Crystal record: CaMn2Ni (C2/m)

The starting structure is that of CaNi3 (R-3m), with the Ni on one of its sites replaced by Mn.

Method
VASP relaxed the atoms and the lattice in PBE, with PBE PAW potentials (Ca_pv, Mn_pv, Ni_pv), a 520 eV cutoff, Gaussian smearing of 0.1 eV and 5×5×3 k-points along the computed cell's own vectors. The spins are collinear and spin–orbit coupling is left out, so no moment has an orbital part. An atom's moment is the part within a sphere round it, so the atoms' moments needn't add up to the cell's. In a test, such moments on V to Ni lay typically 0.2 to 0.4 μB from measured ordered moments. In a test, a search of spin orders like the one below ended with antiparallel spins for three in four known antiferromagnets, and with parallel ones for seven in eight ferromagnets.

Computing times, on virtual CPUs of a shared Intel Xeon server
Method | k-points | Work | Runs | Total CPU time
PBE (VASP) | 5×5×3 | 1 cell of 24 atoms, relaxed | 14 | 31 h
A total includes any relaxation, mostly from another method's geometry, and further runs for band edges, spin states, other properties or references, whose cells and meshes can differ.

The PBE formation energy is against the pure elements, each relaxed by the same method, and has no fitted corrections. In a test on known compounds, such values lay typically 0.05 eV per atom from measured enthalpies, and over 0.18 in one case of ten.

Structure
The crystal is monoclinic (C2/m). Its 24-atom cell in extended XYZ format, in Å:
24
Lattice="-2.6987 -4.6744 0 -2.6275 -1.5992 -8.2973 7.8221 -4.5161 -0.0336" pbc="T T T"
Ca 2.587 -4.61 -3.568
Ca 5.169 -6.101 -4.78
Ca 0 0 0
Ca -2.674 -4.689 -3.551
Ca -0.091 -6.18 -4.763
Ca 2.562 -4.595 -0.017
Mn 3.872 -6.951 -1.978
Mn 5.257 -4.552 -1.978
Mn 1.156 -6.9 -2.048
Mn 1.185 -8.434 -6.37
Mn 2.499 -6.158 -6.37
Mn 3.902 -8.485 -6.3
Mn 1.31 -2.355 -1.961
Mn -0.004 -4.632 -1.961
Mn -1.406 -2.305 -2.031
Mn -1.376 -3.839 -6.353
Mn -2.761 -6.237 -6.353
Mn 1.34 -3.89 -6.283
Ni 2.445 -7.644 -0.088
Ni 2.612 -7.741 -8.26
Ni 2.529 -7.692 -4.174
Ni -0.116 -3.049 -0.071
Ni 0.051 -3.145 -8.243
Ni -0.033 -3.097 -4.157

Spin moments in μB, in the same order of atoms:
PBE: −0.05 −0.05 0.00 0.05 0.05 0.00 3.23 3.23 3.16 3.23 3.23 3.16 −3.23 −3.23 −3.16 −3.23 −3.23 −3.16 0.43 0.43 0.47 −0.43 −0.43 −0.47

Results
Property | Method and value
Net spin moment of the 24-atom cell | PBE gives 0.00 μB
Formation energy | PBE gives 0.143 eV/atom
Volume | PBE gives 16.87 Å³ per atom

In PBE the state given has antiparallel spins that cancel, and no gap or one of under 0.1 eV. Its spins started with sizes of 4 μB on Mn and 1.5 μB on Ni. The cell was doubled to hold this order. The crystal was first relaxed from a start with parallel spins, and two other patterns of signs were then tried at that geometry. The lower lay 47 meV per atom of Mn or Ni below the first state, so it was relaxed in its turn and is the one given. The first had parallel spins, with a net moment of 44.92 μB for this cell. An order that wasn't tried may lie lower. The relaxation kept the symmetry of the atoms and their starting spins. Any distortions of under 0.02 Å were then averaged out. The crystal started in the space group R-3m and ended in C2/m. That change may belong to this one state at 0 K, and need not be seen in a sample.

As the formation energy is positive, the crystal is unstable against its elements in this method.